Relaxed structures: Ti4N4SO

In Ti4N4SO, every Ti atom was replaced by Si, Ge, Zr or Hf. Each began in the structure of Ti4N4SO, and the atoms and the lattice relaxed within its symmetry.

Zr4N4SO (Cm), held on the lattice of Ti4N4SO, relaxed in PBE (VASP):
{"group": "Cm", "cell": {"a": 5.968, "b": 10.667, "c": 5.395, "beta": 91.05}, "sites": [["N", "4b", 0.1519, 0.1824, 0.8435], ["N", "4b", 0.3768, 0.3074, 0.3483], ["O", "2a", 0.2886, 0, 0.3579], ["S", "2a", 0.1132, 0.5, 0.8925], ["Zr", "4b", 0.1901, 0.1602, 0.2217], ["Zr", "4b", 0.3303, 0.3306, 0.7186]]}
